Relaxed structures: LaCuS2

Hydrostatic pressure was applied to LaCuS2. The atoms and the lattice relaxed at each pressure.

LaCuS2 (P21/c), relaxed in PBEsol (VASP):
{"group": "P2_1/c", "cell": {"a": 6.493, "b": 7.226, "c": 6.82, "beta": 97.89}, "sites": [["Cu", "4e", 0.4293, 0.6632, 0.9496], ["La", "4e", 0.1893, 0.0532, 0.8008], ["S", "4e", 0.0936, 0.7258, 0.0002], ["S", "4e", 0.4101, 0.1133, 0.2241]]}

LaCuS2 (P21/c), at 4 GPa, relaxed in PBEsol (VASP):
{"group": "P2_1/c", "cell": {"a": 6.33, "b": 7.163, "c": 6.726, "beta": 97.74}, "sites": [["Cu", "4e", 0.4358, 0.6654, 0.9484], ["La", "4e", 0.1869, 0.0527, 0.8008], ["S", "4e", 0.0962, 0.7248, 0.0022], ["S", "4e", 0.401, 0.1082, 0.2246]]}

LaCuS2 (P21/c), at 8 GPa, relaxed in PBEsol (VASP):
{"group": "P2_1/c", "cell": {"a": 6.168, "b": 7.12, "c": 6.662, "beta": 97.58}, "sites": [["Cu", "4e", 0.4437, 0.668, 0.9479], ["La", "4e", 0.1837, 0.0513, 0.8008], ["S", "4e", 0.0989, 0.7235, 0.0035], ["S", "4e", 0.3916, 0.1038, 0.2255]]}

LaCuS2 (P21/c), at 16 GPa, relaxed in PBEsol (VASP):
{"group": "P2_1/c", "cell": {"a": 5.881, "b": 7.053, "c": 6.583, "beta": 97.47}, "sites": [["Cu", "4e", 0.4593, 0.6723, 0.9476], ["La", "4e", 0.1776, 0.048, 0.8019], ["S", "4e", 0.1037, 0.7203, 0.0052], ["S", "4e", 0.3746, 0.0969, 0.2279]]}
